Orthorhombic Rb3PtMnO4 from first principles

The starting structure is that of K3Pt2O4 (Cmcm), with the Pt on one of its sites replaced by Mn, and K replaced by Rb.

VASP relaxed the atoms and the lattice in PBE+U, with PBE PAW potentials (O, Mn_pv, Rb_sv, Pt), a 520 eV cutoff, Gaussian smearing of 0.05 eV, U = 3.9 eV on Mn d and 4×4×2 k-points along the computed cell's own vectors. r2SCAN was run once at that geometry, with no U, from the same starting spins. The spins are collinear and spin–orbit coupling is left out, so no moment has an orbital part. An atom's moment is the part within a sphere round it, so the atoms' moments needn't add up to the cell's. In a test, such moments on V to Ni lay typically 0.2 to 0.4 μB from measured ordered moments. In a test, a search of spin orders like the one below ended with antiparallel spins for three in four known antiferromagnets, and with parallel ones for seven in eight ferromagnets.

Computing times, on virtual CPUs of a shared Intel Xeon server
Method | k-points | Work | Runs | Total CPU time
PBE+U (VASP) | 4×4×2 | 1 cell of 18 atoms, relaxed | 5 | 89 min
r2SCAN (VASP) | 4×4×2 | 1 cell of 18 atoms, fixed geometry | 1 | 44 min
A total includes any relaxation, mostly from another method's geometry, and further runs for band edges, spin states, other properties or references, whose cells and meshes can differ.

The PBE+U formation energy is against the pure elements, each relaxed by the same method but with no U on Mn. It includes the fitted corrections of Wang et al. (2021) that the Materials Project uses: −0.687 eV for each O and −1.668 eV for each Mn. In a test on known compounds, such values lay typically 0.05 eV per atom from measured enthalpies, and over 0.18 in one case of ten. It doesn't show whether the crystal is stable against other compounds.

The crystal is orthorhombic (Cmcm). Its 18-atom cell in fractional coordinates:
a, b, c = 5.96, 5.96, 11.297 Å; α, β, γ = 90°, 90°, 114.49°
O 0.87 0.7256 0.1073
O 0.87 0.7256 0.3927
O 0.2744 0.13 0.1073
O 0.7256 0.87 0.6073
O 0.13 0.2744 0.8927
O 0.2744 0.13 0.3927
O 0.13 0.2744 0.6073
O 0.7256 0.87 0.8927
Mn 0 0 0
Mn 0 0 0.5
Rb 0.3025 0.6975 0.75
Rb 0.3527 0.6473 0.4223
Rb 0.3527 0.6473 0.0777
Rb 0.6473 0.3527 0.5777
Rb 0.6473 0.3527 0.9223
Rb 0.6975 0.3025 0.25
Pt 0.0694 0.9306 0.25
Pt 0.9306 0.0694 0.75

Spin moments in μB, in the same order of atoms:
PBE+U: −0.02 0.02 −0.02 0.02 −0.02 0.02 0.02 −0.02 3.78 −3.78 0.00 0.00 0.00 0.00 0.00 0.00 0.00 0.00
r2SCAN: 0.01 −0.01 0.01 −0.01 0.01 −0.01 −0.01 0.01 3.59 −3.59 0.00 0.00 0.00 0.00 0.00 0.00 0.00 0.00

Net spin moment of the 18-atom cell: PBE+U gives 0.00 μB, r2SCAN gives 0.00 μB
Formation energy: PBE+U gives −1.584 eV/atom
Volume: PBE+U gives 20.29 Å³ per atom

In PBE+U the state given has antiparallel spins that cancel, and a gap at the computed k-points. Its spins started with sizes of 5 μB on Mn. The crystal was first relaxed from a start with parallel spins, and one other pattern of signs was then tried at that geometry. That lay 3 meV per atom of Mn below the first state, so it was relaxed in its turn and is the one given. The first had parallel spins, with a net moment of 8.00 μB for this cell. So small a difference leaves the true order open. The relaxation kept the symmetry of the atoms and their starting spins. Any distortions of under 0.02 Å were then averaged out.